Crystal record: Cd7HgSe8 (P3m1)

This crystal was built from Cd7ZnSe8 (P3m1; itself made from CdSe by substitution) by replacing Zn by Hg.

VASP relaxed the cell in r2SCAN, with PBE PAW potentials (Se, Cd, Hg), a 450 eV cutoff, Gaussian smearing of 0.02 eV. That geometry also served for the hybrid HSE06@PBE (GPAW). A copy was also relaxed with PBEsol (Quantum ESPRESSO).

Computing times, on virtual CPUs of a shared server
Method | k-points | One run
r2SCAN (VASP) | 7×7×1 | not given
r2SCAN (GPAW) | 7×7×1 | 4.6 min on 8 CPUs
PBEsol (Quantum ESPRESSO) | 7×7×1 | not given
LAK (VASP) | 7×7×1 | not given
HSE06@PBE (GPAW) | 4×4×1 | 3.1 min on 6 CPUs
One run is the wall time to compute the 16-atom cell from scratch, at fixed geometry with those k-points, plus any analysis of its bands, orbitals and charges, which differs between methods.

Spin-orbit coupling is left out of the properties listed below, though the crystal holds Hg.

The crystal is trigonal (P3m1). Its primitive cell in POSCAR format:
Cd7HgSe8
1.0
2.1742 0 3.7658
2.1742 0 -3.7658
0 28.3678 0
Hg Se Cd
1 8 7
Direct
0 0 0.8755
0 0 0.2193
0.6667 0.3333 0.0945
0 0 0.4688
0.6667 0.3333 0.3441
0 0 0.7184
0.6667 0.3333 0.5936
0 0 0.97
0.6667 0.3333 0.8431
0 0 0.1254
0.6667 0.3333 0.2502
0 0 0.3749
0.6667 0.3333 0.4997
0 0 0.6245
0.6667 0.3333 0.7491
0.6667 0.3333 0.0006

Property | Method and value
Band gap (eV) | r2SCAN gives 0.63, HSE06@PBE gives 0.98, PBEsol gives 0.14
Formation energy (eV/atom) | r2SCAN gives −0.687, PBEsol gives −0.508
Volume per atom (Å³) | r2SCAN gives 29.03, PBEsol gives 28.34
Harmonic-mean electron mass (m_e) | r2SCAN gives 0.075
Harmonic-mean hole mass (m_e) | r2SCAN gives 0.26

In r2SCAN the gap is direct; the valence edge is mainly Se p; the conduction edge is mainly Cd s, Se s and Hg s.

At 0 K, the machine-learned potential PET-OMat-S finds no imaginary vibration in a supercell of 64 atoms.